Relaxed structures: BaSrTi2O6

In BaSrTi2O6, one Ti atom in 8 was replaced by Sc or Fe. All runs used one cell of 40 atoms, in which the atoms and the lattice relaxed.

Fe substituting for Ti in BaSrTi2O6 (Pm), 1 in 8, spin-polarized, relaxed in PBEsol:
40
Lattice="0 -0.004 -7.8446 0.0001 -7.8251 -3.9262 -7.8248 -0.0019 -3.9223" pbc="T T T"
Ba -5.864 -7.827 -13.428
O -5.866 -5.821 -11.508
Ti -3.911 -5.843 -11.461
O -1.959 -5.821 -11.508
O -3.912 -3.919 -11.512
O -5.863 -2.03 -11.495
O 0 -5.819 -9.553
O -3.912 -5.809 -9.545
Sr -5.875 -3.911 -9.492
Sr -1.95 -3.91 -9.493
O -3.912 -2.028 -9.492
O -5.865 -5.815 -7.588
O -1.96 -5.815 -7.588
O -7.819 -3.918 -7.595
O -3.913 -3.874 -7.584
O -0.005 -3.918 -7.596
O -5.828 -2.023 -7.576
O -1.996 -2.023 -7.575
O -3.913 -0.052 -7.567
O 0 -0.016 -7.577
Ti -7.822 -5.831 -7.518
Ti -3.911 -5.776 -7.54
Ti -0.001 -5.831 -7.518
Ti -7.795 -1.986 -7.535
Fe -3.913 -1.984 -7.53
Ti -0.032 -1.986 -7.535
O -3.912 -2.028 -5.722
Ba -1.961 -7.824 -5.584
O -3.912 -5.81 -5.625
O 0.001 -5.816 -5.631
Sr -5.855 -3.892 -5.583
Sr -1.97 -3.892 -5.582
O 0 -2.025 -5.622
Ba -5.849 -0.016 -5.596
Ba -1.976 -0.016 -5.596
O -1.96 -2.025 -3.651
O 0 -0.013 -3.654
O -3.912 -0.023 -3.643
Ti -3.914 -1.976 -3.539
O 0.001 -2.023 -1.699
